Relaxed structures: SiGeO4

Films of SiGeO4 with (100) faces were cut to different thicknesses. Each has the bulk's composition, and bare surfaces. Indices refer to the conventional cell of the ordered crystal (P21). The in-plane lattice was held at the bulk's, and all atoms relaxed.

The (100) surface of SiGeO4 (P21), 4.3 Å film, relaxed in r2SCAN:
12
Lattice="8.3689 0 0 0 5.086 0 0 0 16.2913" pbc="T T F"
O 8.065 0.992 6.92
O 4.772 1.431 7.103
O 2.029 2.399 7.283
Si 0.585 2.017 7.87
Ge 3.624 2.492 7.951
O 3.94 4.162 8.089
O 8.124 3.355 8.202
Ge 7.808 5.024 8.34
Si 4.769 0.414 8.421
O 6.213 0.032 9.008
O 0.588 1 9.188
O 3.881 1.438 9.371

The (100) surface of SiGeO4 (P21), 4.3 Å film, relaxed in PBEsol:
12
Lattice="8.4552 0 0 0 5.0938 0 0 0 16.2913" pbc="T T F"
O 8.164 1.002 6.909
O 4.808 1.43 7.083
O 2.049 2.413 7.296
Si 0.596 2.025 7.883
Ge 3.659 2.488 7.957
O 3.975 4.167 8.081
O 8.203 3.361 8.211
Ge 7.887 5.04 8.335
Si 4.824 0.409 8.409
O 6.277 0.022 8.995
O 0.58 1.004 9.208
O 3.937 1.432 9.382

The (100) surface of SiGeO4 (P21), 13.0 Å film, relaxed in r2SCAN:
36
Lattice="8.3689 0 0 0 5.086 0 0 0 24.9798" pbc="T T F"
O 5.153 1.955 7.061
O 8.267 0.079 7.176
O 2.187 1.464 7.733
Si 0.709 1.156 8.129
Ge 3.888 2.008 8.117
Ge 7.603 4.065 8.349
O 8.185 2.469 8.433
O 3.528 3.587 8.885
O 6.106 4.345 9.044
O 0.432 0.123 9.52
O 4.106 0.995 9.594
Si 4.588 4.553 9.603
O 8.023 3.532 11.232
O 4.725 4.193 11.209
Si 0.489 4.918 11.178
O 2 4.783 11.664
O 8.021 0.921 11.991
Ge 3.586 4.786 12.358
Ge 7.771 2.506 12.622
O 3.836 1.285 12.988
O 6.185 2.509 13.316
O 3.839 3.759 13.748
Si 4.673 2.374 13.801
O 0.54 3.099 13.771
O 8.29 1.211 15.386
Si 0.403 2.739 15.377
O 4.617 2.083 15.46
O 1.921 2.947 15.935
O 7.713 3.705 16.095
O 4 4.822 16.547
Ge 3.418 3.227 16.631
Ge 8.073 0.198 16.863
Si 4.893 1.05 16.851
O 6.371 0.742 17.246
O 4.083 2.127 17.803
O 0.969 0.251 17.919

The (100) surface of SiGeO4 (P21), 13.0 Å film, relaxed in PBEsol:
36
Lattice="8.4552 0 0 0 5.0938 0 0 0 24.9798" pbc="T T F"
O 5.14 1.843 6.976
O 8.363 0.058 7.18
O 2.187 1.47 7.739
Si 0.711 1.15 8.139
Ge 3.922 1.974 8.083
Ge 7.699 4.065 8.379
O 8.231 2.442 8.452
O 3.58 3.576 8.835
O 6.17 4.319 9.029
O 0.432 0.111 9.541
O 4.149 0.98 9.59
Si 4.64 4.539 9.571
O 8.134 3.511 11.238
O 4.778 4.165 11.186
Si 0.509 4.91 11.21
O 2.035 4.788 11.666
O 8.114 0.892 12.043
Ge 3.645 4.805 12.328
Ge 7.872 2.498 12.652
O 3.886 1.317 12.937
O 6.263 2.515 13.314
O 3.906 3.792 13.741
Si 4.737 2.393 13.77
O 0.55 3.138 13.793
O 8.376 1.229 15.39
O 4.66 2.098 15.439
Si 0.412 2.764 15.409
O 1.942 2.984 15.951
O 7.808 3.727 16.145
O 4.004 4.861 16.528
Ge 3.472 3.238 16.601
Si 4.938 1.059 16.841
Ge 8.15 0.235 16.897
O 6.415 0.739 17.241
O 4.135 2.151 17.8
O 0.912 0.366 18.004
